Relaxed structures: TeSe

The Se and Te atoms of TeSe were arranged in different patterns on the sites that they share. All patterns used one cell of 6 atoms, and the atoms and the lattice relaxed.

TeSe (C2), C2 order with 100% unlike pairs, relaxed in PBEsol (VASP):
{"group": "C2", "cell": {"a": 13.283, "b": 4.159, "c": 7.232, "beta": 122.97}, "sites": [["Se", "2a", 0, 0.4191, 0], ["Se", "4c", 0.1635, 0.5447, 0.7951], ["Te", "2b", 0, 0.9522, 0.5], ["Te", "4c", 0.1679, 0.0196, 0.2989]]}

TeSe (P1), P1 order with 67% unlike pairs, relaxed in PBEsol (VASP):
6
Lattice="4.1766 -0.0379 0.0333 -2.0811 3.6056 5.5205 -2.0137 -3.5901 5.5351" pbc="T T T"
Se 0.917 0.057 1.875
Se -0.59 0.938 3.65
Te -0.666 -1.027 5.475
Te 1.396 2.58 5.581
Te 1.184 0.011 7.438
Se -0.57 0.958 9.252

TeSe (C2), C2 order with 33% unlike pairs, relaxed in PBEsol (VASP):
{"group": "C2", "cell": {"a": 13.18, "b": 4.305, "c": 7.28, "beta": 122.23}, "sites": [["Se", "2b", 0, 0.0265, 0.5], ["Se", "4c", 0.1543, 0.6952, 0.7793], ["Te", "2a", 0, 0.6013, 0], ["Te", "4c", 0.1731, 0.1655, 0.3083]]}

TeSe (P1), P1 order with 33% unlike pairs, relaxed in PBEsol (VASP):
6
Lattice="4.1827 -0.023 0.0177 -2.0906 3.6106 5.5216 -2.0488 -3.6181 5.5417" pbc="T T T"
Se 0.902 0.086 1.884
Se -0.599 0.902 3.7
Se -0.601 -0.908 5.432
Te 1.392 2.569 5.63
Te 1.159 -0.162 7.379
Te -0.683 1.028 9.214
